Relaxed structures: TiTaSi4

Films of TiTaSi4 with (100) faces were cut to different thicknesses. Each has the bulk's composition, and bare surfaces. Indices refer to the conventional cell of the ordered crystal (C2/m). The in-plane lattice was held at the bulk's, and all atoms relaxed.

TiTaSi4 (C2/m), relaxed in r2SCAN (VASP):
{"group": "C2/m", "cell": {"a": 15.529, "b": 3.532, "c": 7.162, "beta": 117.4}, "sites": [["Si", "4i", 0.0572, 0.5, 0.4345], ["Si", "4i", 0.0581, 0.5, 0.9305], ["Si", "4i", 0.2474, 0, 0.6249], ["Si", "4i", 0.2478, 0.5, 0.8747], ["Ta", "4i", 0.1074, 0, 0.2312], ["Ti", "4i", 0.1051, 0, 0.7317]]}

The (100) surface of TiTaSi4 (C2/m), 6.8 Å film, relaxed in r2SCAN (VASP):
12
Lattice="3.5321 0 0 0 7.1622 0 0 0 18.1914" pbc="T T F"
Si 1.766 0.902 6.487
Si 1.766 4.472 6.483
Ti 0 2.679 7.08
Ta 0 6.275 7.142
Si 0 0.907 9.118
Si 1.766 2.668 9.073
Si 0 4.457 9.061
Si 1.766 6.28 9.131
Ta 1.766 4.463 11.05
Ti 1.766 0.897 11.111
Si 0 2.673 11.704
Si 0 6.266 11.708

The (100) surface of TiTaSi4 (C2/m), 6.8 Å film, relaxed in PBEsol (VASP):
12
Lattice="3.5273 0 0 0 7.1568 0 0 0 18.1914" pbc="T T F"
Si 1.764 0.908 6.531
Si 1.764 4.461 6.525
Ti 0 2.676 7.103
Ta 0 6.27 7.152
Si 0 0.908 9.119
Si 1.764 2.665 9.072
Si 0 4.452 9.059
Si 1.764 6.277 9.132
Ta 1.764 4.459 11.039
Ti 1.764 0.896 11.089
Si 0 2.664 11.661
Si 0 6.268 11.666

The (100) surface of TiTaSi4 (C2/m), 13.6 Å film, relaxed in r2SCAN (VASP):
24
Lattice="3.5321 0 0 0 7.1622 0 0 0 24.9921" pbc="T T F"
Si 1.766 0.901 6.439
Si 1.766 4.474 6.43
Ti 0 2.683 7.066
Ta 0 6.271 7.127
Si 1.766 2.67 9.019
Si 0 4.453 9.015
Si 0 0.909 9.07
Si 1.766 6.279 9.084
Ta 1.766 4.461 11.05
Ti 1.766 0.902 11.079
Si 0 2.658 11.69
Si 0 6.282 11.699
Si 0 0.869 13.293
Si 0 4.492 13.303
Ta 1.766 2.69 13.942
Ti 1.766 6.248 13.913
Si 1.766 0.871 15.908
Si 0 6.241 15.922
Si 0 2.698 15.977
Si 1.766 4.48 15.973
Ta 0 0.879 17.865
Ti 0 4.468 17.926
Si 1.766 2.676 18.562
Si 1.766 6.249 18.553

The (100) surface of TiTaSi4 (C2/m), 13.6 Å film, relaxed in PBEsol (VASP):
24
Lattice="3.5273 0 0 0 7.1568 0 0 0 24.9921" pbc="T T F"
Si 1.764 0.907 6.534
Si 1.764 4.462 6.519
Ti 0 2.679 7.139
Ta 0 6.266 7.186
Si 0 0.909 9.121
Si 1.764 2.665 9.067
Si 0 4.447 9.062
Si 1.764 6.276 9.133
Ti 1.764 0.902 11.114
Ta 1.764 4.456 11.089
Si 0 2.65 11.676
Si 0 6.283 11.682
Si 0 0.862 13.31
Si 0 4.495 13.316
Ta 1.764 2.689 13.904
Ti 1.764 6.243 13.878
Si 1.764 0.869 15.859
Si 0 2.698 15.93
Si 1.764 4.48 15.925
Si 0 6.236 15.871
Ta 0 0.879 17.806
Ti 0 4.466 17.853
Si 1.764 2.683 18.473
Si 1.764 6.238 18.458

The (100) surface of TiTaSi4 (C2/m), 20.4 Å film, relaxed in r2SCAN (VASP):
36
Lattice="3.5321 0 0 0 7.1622 0 0 0 31.7927" pbc="T T F"
Si 1.766 0.899 6.4
Si 1.766 4.475 6.398
Ti 0 2.682 7.034
Ta 0 6.272 7.098
Si 0 0.91 9.036
Si 1.766 2.671 8.984
Si 0 4.452 8.98
Si 1.766 6.279 9.053
Ti 1.766 0.902 11.043
Ta 1.766 4.46 11.016
Si 0 2.657 11.638
Si 0 6.282 11.654
Si 0 0.871 13.238
Si 0 4.488 13.247
Ta 1.766 2.688 13.93
Ti 1.766 6.248 13.898
Si 1.766 0.868 15.861
Si 0 2.695 15.932
Si 1.766 4.484 15.925
Si 0 6.242 15.868
Ta 0 0.875 17.863
Ti 0 4.478 17.895
Si 1.766 6.237 18.545
Si 1.766 2.692 18.555
Si 1.766 4.444 20.139
Si 1.766 0.906 20.155
Ti 0 2.661 20.749
Ta 0 6.266 20.777
Si 0 4.447 22.74
Si 0 0.892 22.809
Si 1.766 2.653 22.756
Si 1.766 6.273 22.812
Ta 1.766 4.453 24.695
Ti 1.766 0.882 24.759
Si 0 2.664 25.393
Si 0 6.25 25.395

The (100) surface of TiTaSi4 (C2/m), 20.4 Å film, relaxed in PBEsol (VASP):
36
Lattice="3.5273 0 0 0 7.1568 0 0 0 31.7927" pbc="T T F"
Si 1.764 0.907 6.534
Si 1.764 4.463 6.524
Ti 0 2.677 7.146
Ta 0 6.268 7.194
Si 0 0.91 9.126
Si 1.764 2.667 9.073
Si 0 4.447 9.065
Si 1.764 6.275 9.14
Ti 1.764 0.9 11.123
Ta 1.764 4.455 11.097
Si 0 2.649 11.669
Si 0 6.282 11.68
Si 0 0.864 13.298
Si 0 4.491 13.304
Ta 1.764 2.687 13.939
Ti 1.764 6.243 13.913
Si 1.764 0.865 15.859
Si 0 2.696 15.933
Si 1.764 4.482 15.926
Si 0 6.236 15.867
Ta 0 0.874 17.854
Ti 0 4.474 17.88
Si 1.764 2.697 18.495
Si 1.764 6.226 18.488
Si 1.764 0.912 20.124
Si 1.764 4.435 20.113
Ti 0 2.66 20.67
Ta 0 6.262 20.696
Si 0 0.894 22.72
Si 1.764 2.651 22.667
Si 0 4.442 22.652
Si 1.764 6.27 22.728
Ti 1.764 0.884 24.646
Ta 1.764 4.449 24.598
Si 0 2.654 25.259
Si 0 6.255 25.269
